W2Ta2GeSi7 (Pm)

This crystal was derived from W2Mo2GeSi7 (Pm; itself made from MoSi2 by substitution) by replacing Mo by Ta.

Method
PBEsol: plane-wave DFT (GPAW), gave the structure
MACE-MPA-0: machine-learned potential, relaxed for itself

Computing times, on virtual CPUs of a shared server
Method | k-points | One run
PBEsol (GPAW) | 8×8×4 | 1.9 min on 8 CPUs
r2SCAN (VASP) | 8×8×4 | not given
MACE-MPA-0 | n/a | under 1 s on 1 CPU
One run is the wall time to compute the 12-atom cell from scratch, at fixed geometry with those k-points, plus any analysis of its bands, orbitals and charges, which differs between methods.

The density of states is a broadened average over interpolated bands, and can be 20% or more from the value at the Fermi level itself.

Structure
data_W2Ta2GeSi7
_symmetry_space_group_name_H-M 'Pm'
_symmetry_Int_Tables_number 6
_cell_length_a 4.617
_cell_length_b 4.596
_cell_length_c 7.974
_cell_angle_alpha 90
_cell_angle_beta 90.42
_cell_angle_gamma 90
loop_
_atom_site_label
_atom_site_fract_x
_atom_site_fract_y
_atom_site_fract_z
Si1 0.5007 0 0.8382
Si2 0.4974 0 0.1661
Si3 0.9987 0 0.3278
Si4 0.7511 0.5 0.4159
Si5 0.2527 0.5 0.5802
Si6 0.248 0.5 0.9188
Si7 0.7516 0.5 0.0848
Ge1 0.0031 0 0.6667
Ta1 0.5015 0 0.4976
Ta2 0.7456 0.5 0.7514
W1 0.9974 0 0.0031
W2 0.2523 0.5 0.2495

Properties
Property | PBEsol | MACE-MPA-0
Formation energy (eV/atom) | −0.428 | −0.334
Volume per atom (Å³) | 14.10 | 14.13
Bulk modulus (GPa) | n/a | 232
Density of states within 0.4 eV of E_F (states/eV per atom) | 0.25 | n/a

It has no band gap in PBEsol, and the states at the Fermi level are mainly Ta d and W d.

Stability
At 0 K, MACE-MPA-0 finds no imaginary vibration in a supercell of 48 atoms.